Computed properties of Cs2CdGeS4 (I-4)

This crystal was derived from K2CdGeO4 (I-4) by replacing K by Cs, then replacing O by S.

VASP relaxed the cell in HSE06, with PBE PAW potentials (S, Ge_d, Cd, Cs_sv), a 520 eV cutoff, Gaussian smearing of 0.02 eV, 25% exact exchange screened at 0.2 1/Å, and energies, forces and stresses corrected to twice the k-points along each axis by r2SCAN's change. That geometry also served for SCAN+rVV10 (VASP). A copy was also relaxed with r2SCAN (VASP) and the machine-learned potential MACE-MPA-0.

Computing times, on virtual CPUs of a shared AMD EPYC server
Method | k-points | One run
HSE06 (VASP) | 3×3×3 | 3.1 min on 12 CPUs
r2SCAN (VASP) | 5×5×5 | 4.2 min on 2 CPUs
SCAN+rVV10 (VASP) | 5×5×5 | 8.3 min on 1 CPU
rSCAN (VASP) | 5×5×5 | 7.8 min on 1 CPU
DSH (VASP) | 3×3×3 | 3.5 min on 12 CPUs
MACE-MPA-0 | n/a | under 1 s on 1 CPU
One run is the wall time to compute the 8-atom cell from scratch, at fixed geometry with those k-points, plus any analysis of its bands, orbitals and charges, which differs between methods. One run of DSH (VASP) leaves out the run for its permittivity. Semilocal runs correct the energies, forces and stresses of HSE06 (VASP) for a coarse k-mesh, and a single run's time leaves them out.

The formation energy's elemental references include the S8 molecule. SCAN+rVV10 is the meta-GGA SCAN with nonlocal correlation for dispersion forces. SCAN+rVV10 typically makes a semiconductor's gap 0.8 eV too narrow. The HSE06 k-mesh is coarse, which can put its gap about 0.05 eV off.

The crystal is tetragonal (I-4). Its primitive cell in extended XYZ format, in Å:
8
Lattice="-3.7429 3.7429 4.4465 3.7429 -3.7429 4.4465 3.7429 3.7429 -4.4465" pbc="T T T"
S -0.983 2.109 3.372
S 1.634 2.76 1.075
S 4.726 1.634 -1.075
S 2.109 0.983 5.521
Cs 0 0 0
Cs 3.743 0 2.223
Ge 0 3.743 2.223
Cd 0 0 4.447

Ge has 4 S at 2.23 Å.

Property | HSE06 | r2SCAN | MACE-MPA-0 | SCAN+rVV10
Band gap (eV) | 3.26 | 2.61 | n/a | 2.54
Formation energy (eV/atom) | −0.930 | −1.022 | −0.843 | n/a
Volume per atom (Å³) | 31.15 | 30.85 | 31.77 | n/a
Bulk modulus (GPa) | n/a | n/a | 23 | n/a
Harmonic-mean electron mass (m_e) | 0.430 | 0.480 | n/a | n/a
Harmonic-mean hole mass (m_e) | 1.62 | 1.76 | n/a | n/a

In HSE06 the gap is nearly direct.

At 0 K, MACE-MPA-0 finds no imaginary vibration in a supercell of 64 atoms.